Computed properties of Fe4Ni2GaSn (P-4m2)

This crystal was modelled from Fe2NiGa (F-43m) by making a 1 + 1 superlattice of Ga and Al (001) planes, then replacing Al by In, then replacing In by Sn.

PBEsol: plane-wave DFT (VASP), gave the structure
SevenNet-l3i5: machine-learned potential, relaxed for itself
r2SCAN: meta-GGA DFT (GPAW), at the PBEsol geometry
MS-B86bl: meta-GGA DFT (VASP), at the PBEsol geometry

Computing times, on virtual CPUs of a shared Intel Xeon server
Method | k-points | One run
PBEsol (VASP) | 9×9×6 | not given
r2SCAN (GPAW) | 9×9×6 | 4.1 min on 8 CPUs
MS-B86bl (VASP) | 9×9×6 | not given
SevenNet-l3i5 | n/a | under 1 s on 1 CPU
PBEsol+DMFT (w2dynamics) | 12×12×8 | not given
One run is the wall time to compute the 8-atom cell from scratch, at fixed geometry with those k-points, plus any analysis of its bands, orbitals and charges, which differs between methods. DMFT's k-points and times are for primitive cells, which can have fewer atoms, and one run covers its bands and all the iterations of its loop.

MS-B86bl is a meta-GGA “made simple”, meant for molecules on metals. The density of states is a broadened average over interpolated bands, and can be 20% or more from the value at the Fermi level itself. The spins were started parallel, and another order may lie lower. A review of the runs doubts the volume per atom, formation energy and bulk modulus from SevenNet-l3i5, as this method may have relaxed the cell to another structure than the given one.

The crystal is tetragonal, P-4m2 (No. 115), with a = 4.043 Å, c = 5.968 Å. Its sites are Fe 2g (0, 1/2, 0.264), 1a (0, 0, 0), 1c (1/2, 1/2, 1/2); Ni 2g (1/2, 0, 0.267); Sn 1b (1/2, 1/2, 0); Ga 1d (0, 0, 1/2).

Property | Method and value
Formation energy (eV/atom) | PBEsol gives −0.102, SevenNet-l3i5 gives −0.119
Spin moment per atom (μB) | PBEsol gives 1.22, r2SCAN gives 1.35, MS-B86bl gives 1.28
Volume per atom (Å³) | PBEsol gives 12.20, SevenNet-l3i5 gives 12.64
Bulk modulus (GPa) | SevenNet-l3i5 gives 153
Density of states at E_F (states/eV per atom) | PBEsol gives 0.70, r2SCAN gives 0.41, MS-B86bl gives 0.44

It has no band gap in PBEsol, and the states at the Fermi level are mainly Fe d and Ni d. Dynamical mean-field theory (PBEsol+DMFT in w2dynamics; U = 6.6 eV and J = 0.82 eV on Fe d; U = 8.5 eV and J = 0.93 eV on Ni d) describes the paramagnet at 600 K. Such results depend on U and J. The paramagnet is a bad metal, in which d electrons of Fe scatter too strongly to form quasiparticles, so it has no mass enhancement. It has unscreened d moments of up to 2.4 μB.

At 0 K, SevenNet-l3i5 finds no imaginary vibration in a supercell of 64 atoms.